Computed properties of Pb7S3Se4 (C2/m)

The starting structure is that of PbSe (Fm-3m), with 3/7 of the Se replaced by S in one ordered arrangement.

Method
HSE06: hybrid DFT (our DFT code), gave the structure
r2SCAN: meta-GGA DFT (our DFT code), relaxed for itself
PET-OMAD-S: machine-learned potential, relaxed for itself

Computing times, on virtual CPUs of a shared Intel Xeon server
Method | k-points | One run
HSE06 (our DFT code) | 6×6×3 | 3.2 min on 8 CPUs
r2SCAN (our DFT code) | 6×6×3 | 3.2 min on 4 CPUs
r2SCAN+rVV10 (our DFT code) | 6×6×3 | 82 s on 4 CPUs
OFR2 (VASP) | 6×6×3 | not given
TM (VASP) | 6×6×3 | not given
PET-OMAD-S | n/a | under 1 s on 1 CPU
One run is the wall time to compute the 14-atom cell from scratch, at fixed geometry with those k-points, plus any analysis of its bands, orbitals and charges, which differs between methods.

Spin-orbit coupling is left out of the properties listed below, though the crystal holds Pb. The formation energy's elemental references include the S8 molecule.

Structure
The crystal is monoclinic (C2/m). Its primitive cell in POSCAR format:
Pb7S3Se4
1.0
0 -4.3039 0
-9.3754 2.1519 0.0002
3.9478 0 -9.7706
S Se Pb
3 4 7
Direct
0 0 0.5
0.86 0.7201 0.0768
0.14 0.2799 0.9232
0.717 0.434 0.6494
0.283 0.566 0.3506
0.5732 0.1465 0.2151
0.4268 0.8535 0.7849
0.8591 0.7182 0.5668
0.1409 0.2818 0.4332
0.4287 0.8575 0.2865
0.7133 0.4267 0.1315
0 0 0
0.2867 0.5733 0.8685
0.5713 0.1425 0.7135

Properties
Band gap (eV): HSE06 gives 0.79, r2SCAN gives 0.66
Formation energy (eV/atom): HSE06 gives −0.585, r2SCAN gives −0.680, PET-OMAD-S gives −0.534
Volume per atom (Å³): HSE06 gives 28.16, r2SCAN gives 28.24, PET-OMAD-S gives 27.25
Bulk modulus (GPa): PET-OMAD-S gives 49
Shear modulus (GPa): PET-OMAD-S gives 23

In HSE06 the gap is nearly direct. PBEsol in our DFT code disagrees on the band gap, giving 0.17 eV. Local-orbital LDA in the program CP2K disagrees on the band gap, giving 0.25 eV.

Stability
The polar vibrations of monochalcogenides of Ge, Sn or Pb are sensitive to the pseudopotential, the basis and, with a narrow gap or none, the k-mesh. Under one functional, two programs can differ on them by tens of cm⁻¹, and even on whether the cell is stable, so a difference between methods needn't come from the functional. At 0 K, PBEsol in our DFT code finds no imaginary vibration at the zone centre.